Computed properties of Cu2GeSn3O6 (Cm)

This crystal was modelled from Mg2CdSn3O6 (Cm; itself made from SnO by substitution) by replacing Cd by Ge, then replacing Mg by Cu.

How was it computed?
HSE06: hybrid DFT (VASP), gave the structure
r2SCAN: meta-GGA DFT (VASP), relaxed for itself
AM05+U: plane-wave DFT (VASP; U = 7 eV on Cu d, U = 5 eV on Zn d), at the HSE06 geometry

Computing times, on virtual CPUs of a shared Intel Xeon server
Method | k-points | One run
HSE06 (VASP) | 3×3×3 | 14 min on 16 CPUs
r2SCAN (VASP) | 5×5×6 | 3.6 min on 16 CPUs
AM05+U (VASP) | 5×5×6 | 5.5 min on 1 CPU
One run is the wall time to compute the 12-atom cell from scratch, at fixed geometry with those k-points, plus any analysis of its bands, orbitals and charges, which differs between methods. Semilocal runs correct the energies, forces and stresses of HSE06 (VASP) for a coarse k-mesh, and a single run's time leaves them out.

The cell's proportions changed by 26% as it relaxed. The HSE06 k-mesh is coarse, which can put its gap about 0.05 eV off.

What does the calculation predict?
Method | Band gap (eV) | Formation energy (eV/atom) | Volume per atom (Å³) | Harmonic-mean electron mass (m_e)
HSE06 | 1.41 | −1.079 | 15.97 | n/a
r2SCAN | 0.25 | −1.154 | 15.85 | n/a
AM05+U | 0.69 | n/a | n/a | 0.273

HLE16 in the program VASP disagrees on the harmonic-mean electron mass, giving 0.371 m_e. TASK in the program GPAW has no result, as it didn't converge within the allowed steps. The hybrid M05 in the program VASP has no result, as it failed a test of convergence.

What is known of its stability?
At 0 K, the machine-learned potential MACE-MPA-0 finds no imaginary vibration in a supercell of 24 atoms.

Where are the atoms?
The crystal is monoclinic (Cm). Its primitive cell in extended XYZ format, in Å:
12
Lattice="-6.9516 -2.6981 -0.1674 -6.9516 2.6981 -0.1674 0.9031 0 -5.0855" pbc="T T T"
O -10.506 -1.232 -0.309
O -10.506 1.232 -0.309
O -7.622 1.344 -3.465
O -7.622 -1.344 -3.465
O -5.321 -1.439 -1.912
O -5.321 1.439 -1.912
Cu -5.939 0 -3.659
Cu -0.641 0 -4.888
Ge -10.955 0 -1.684
Sn -5.152 0 -0.318
Sn -9.102 0 -3.722
Sn -0.216 0 -1.796